Relaxed structures: HfTiO4

Films of HfTiO4 with (100) faces were cut to different thicknesses. Each has the bulk's composition, and bare surfaces. The in-plane lattice was held at the bulk's, and all atoms relaxed.

The (100) surface of HfTiO4 (P-421m), 4.7 Å film, relaxed in PBEsol (Quantum ESPRESSO):
12
Lattice="4.7097 0 0 0 6.1626 0 0 0 17.2212" pbc="T T F"
O 3.966 0.66 6.485
O 3.821 3.917 6.57
Hf 4.528 2.285 7.487
Ti 4.434 5.371 7.466
O 1.034 3.893 8.167
O 1.056 0.729 8.254
O 3.411 5.434 8.968
O 3.389 2.27 9.054
Hf 2.174 3.878 9.734
Ti 2.079 0.792 9.756
O 1.466 2.246 10.652
O 1.611 5.503 10.736

The (100) surface of HfTiO4 (P-421m), 7.1 Å film, relaxed in PBEsol (Quantum ESPRESSO):
18
Lattice="4.7097 0 0 0 6.1626 0 0 0 19.573" pbc="T T F"
O 4.175 0.651 6.433
O 3.936 3.935 6.549
Hf 4.666 2.286 7.478
Ti 4.559 5.366 7.453
O 1.087 3.908 8.19
O 1.125 0.765 8.33
O 3.347 2.266 8.935
O 3.367 5.47 8.907
Ti 2.355 0.755 9.787
Hf 2.355 3.883 9.787
O 1.363 2.266 10.638
O 1.343 5.47 10.666
O 3.585 0.765 11.243
O 3.622 3.908 11.383
Hf 0.044 2.286 12.095
Ti 0.151 5.366 12.12
O 0.774 3.935 13.024
O 0.535 0.651 13.14

The (100) surface of HfTiO4 (P-421m), 9.4 Å film, relaxed in PBEsol (Quantum ESPRESSO):
24
Lattice="4.7097 0 0 0 6.1626 0 0 0 21.9248" pbc="T T F"
O 4.133 0.634 6.408
O 3.852 3.918 6.523
Hf 4.575 2.284 7.449
Ti 4.478 5.345 7.433
O 1.02 3.887 8.172
O 1.054 0.756 8.323
O 3.296 2.241 8.914
O 3.304 5.467 8.863
Ti 2.178 0.733 9.762
Hf 2.283 3.872 9.754
O 1.417 2.245 10.679
O 1.377 5.467 10.663
O 3.772 3.917 11.246
O 3.732 0.695 11.261
Hf 4.638 2.29 12.171
Ti 4.532 5.43 12.163
O 0.941 3.921 13.011
O 0.95 0.695 13.062
O 3.409 5.407 13.601
O 3.375 2.276 13.753
Ti 2.123 0.818 14.492
Hf 2.221 3.879 14.476
O 1.497 2.245 15.402
O 1.778 5.529 15.517
